Orthorhombic Hf4MnRu from first principles

This crystal was derived from Ti4MnRu (Pmmn) by replacing Ti by Hf.

The geometry is from r2SCAN (VASP, 500 eV cutoff) under symmetry constraints. Values from PBEsol (VASP) and the machine-learned potential PET-OMat-S follow a separate relaxation.

Computing times, on virtual CPUs of a shared Intel Xeon server
Method | k-points | One run
r2SCAN (VASP) | 11×7×3 | 4.4 min on 12 CPUs
PBEsol (VASP) | 11×7×3 | 3.4 min on 8 CPUs
PET-OMat-S | n/a | under 1 s on 1 CPU
One run is the wall time to compute the 12-atom cell from scratch, at fixed geometry with those k-points, plus any analysis of its bands, orbitals and charges, which differs between methods.

The properties listed below are for a state with no moment on Mn. The formation energy's elemental references include antiferromagnetic fcc Mn. The density of states is a broadened average over interpolated bands, and can be 20% or more from the value at the Fermi level itself.

The crystal is orthorhombic (Pmmn). Its primitive cell in POSCAR format:
Hf4MnRu
1.0
0 3.2466 0
0 0 4.7358
14.1753 0 0
Hf Mn Ru
8 2 2
Direct
0 0 0.0232
0.5 0.5 0.9768
0 0 0.3295
0.5 0.5 0.6705
0 0.5 0.1775
0.5 0 0.8225
0 0.5 0.4708
0.5 0 0.5292
0 0 0.6741
0.5 0.5 0.3259
0 0.5 0.8269
0.5 0 0.1731

At 0 K, PET-OMat-S finds no imaginary vibration in a supercell of 48 atoms.

Property | r2SCAN | PBEsol | PET-OMat-S
Formation energy (eV/atom) | −0.273 | −0.297 | −0.292
Volume per atom (Å³) | 18.16 | 17.64 | 18.36
Bulk modulus (GPa) | n/a | n/a | 139
Density of states within 0.4 eV of E_F (states/eV per atom) | 0.57 | 0.71 | n/a

It has no band gap in r2SCAN, and the states at the Fermi level are mainly Hf d and Hf p.